Relaxed structures: Ge3SSeTe

One point defect at a time was put into Ge3SSeTe: S vacancy; Te vacancy; S-on-Te antisite. The perfect cell has 24 atoms. Its lattice was held, and the atoms relaxed.

Ge3SSeTe (P3m1), relaxed in PBEsol (GPAW):
{"group": "P3m1", "cell": {"a": 3.953, "c": 9.845}, "sites": [["Ge", "1a", 0, 0, 0.6651], ["Ge", "1b", "1/3", "2/3", 0.3339], ["Ge", "1c", "2/3", "1/3", 0.9647], ["S", "1b", "1/3", "2/3", 0.8413], ["Se", "1c", "2/3", "1/3", 0.5247], ["Te", "1a", 0, 0, 0.1702]]}

Ge3SSeTe (P3m1), relaxed in LDA (CP2K):
{"group": "P3m1", "cell": {"a": 3.927, "c": 9.888}, "sites": [["Ge", "1a", 0, 0, 0.6624], ["Ge", "1b", "1/3", "2/3", 0.3324], ["Ge", "1c", "2/3", "1/3", 0.9623], ["S", "1b", "1/3", "2/3", 0.8432], ["Se", "1c", "2/3", "1/3", 0.5268], ["Te", "1a", 0, 0, 0.173]]}

A neutral S vacancy in Ge3SSeTe (P3m1), 24-atom cell, relaxed in PBEsol (GPAW):
{"group": "P3m1", "cell": {"a": 7.906, "c": 9.845}, "sites": [["Ge", "1a", 0, 0, 0.0295], ["Ge", "1b", "1/3", "2/3", 0.6631], ["Ge", "1c", "2/3", "1/3", 0.3346], ["Ge", "3d", 0.0095, 0.5047, 0.0477], ["Ge", "3d", 0.1709, 0.3418, 0.3248], ["Ge", "3d", 0.335, 0.1675, 0.666], ["S", "3d", 0.339, 0.1695, 0.1545], ["Se", "1a", 0, 0, 0.4659], ["Se", "3d", 0.0016, 0.5008, 0.4741], ["Te", "1c", "2/3", "1/3", 0.8459], ["Te", "3d", 0.1669, 0.3338, 0.829]]}

A neutral Te vacancy in Ge3SSeTe (P3m1), 24-atom cell, relaxed in PBEsol (GPAW):
{"group": "P3m1", "cell": {"a": 7.906, "c": 9.845}, "sites": [["Ge", "1a", 0, 0, 0.3072], ["Ge", "1b", "1/3", "2/3", 0.0043], ["Ge", "1c", "2/3", "1/3", 0.6391], ["Ge", "3d", 0.037, 0.5185, 0.3286], ["Ge", "3d", 0.1274, 0.2549, 0.657], ["Ge", "3d", 0.3643, 0.1821, 0.0182], ["S", "1c", "2/3", "1/3", 0.1577], ["S", "3d", 0.1695, 0.3391, 0.1858], ["Se", "1b", "1/3", "2/3", 0.4945], ["Se", "3d", 0.3322, 0.1661, 0.4926], ["Te", "3d", 0.0012, 0.5006, 0.8376]]}

A neutral S-on-Te antisite in Ge3SSeTe (P3m1), 24-atom cell, relaxed in PBEsol (GPAW):
{"group": "P3m1", "cell": {"a": 7.906, "c": 9.845}, "sites": [["Ge", "1a", 0, 0, 0.3336], ["Ge", "1b", "1/3", "2/3", 0.0359], ["Ge", "1c", "2/3", "1/3", 0.6665], ["Ge", "3d", 0.0086, 0.5043, 0.3385], ["Ge", "3d", 0.1536, 0.3073, 0.6738], ["Ge", "3d", 0.3369, 0.1684, 0.0307], ["S", "1a", 0, 0, 0.813], ["S", "1c", "2/3", "1/3", 0.1494], ["S", "3d", 0.1673, 0.3346, 0.1589], ["Se", "1b", "1/3", "2/3", 0.4828], ["Se", "3d", 0.3323, 0.1661, 0.476], ["Te", "3d", 0.0011, 0.5005, 0.8285]]}

A neutral S-on-Te antisite in Ge3SSeTe (P3m1), 24-atom cell, relaxed in LDA (CP2K):
{"group": "P3m1", "cell": {"a": 7.855, "c": 9.888}, "sites": [["Ge", "1a", 0, 0, 0.3364], ["Ge", "1b", "1/3", "2/3", 0.0382], ["Ge", "1c", "2/3", "1/3", 0.6686], ["Ge", "3d", 0.0066, 0.5033, 0.3405], ["Ge", "3d", 0.1543, 0.3086, 0.6752], ["Ge", "3d", 0.335, 0.1675, 0.0326], ["S", "1a", 0, 0, 0.8103], ["S", "1c", "2/3", "1/3", 0.1483], ["S", "3d", 0.167, 0.3341, 0.1567], ["Se", "1b", "1/3", "2/3", 0.4802], ["Se", "3d", 0.3324, 0.1662, 0.4742], ["Te", "3d", 0.0009, 0.5004, 0.8267]]}
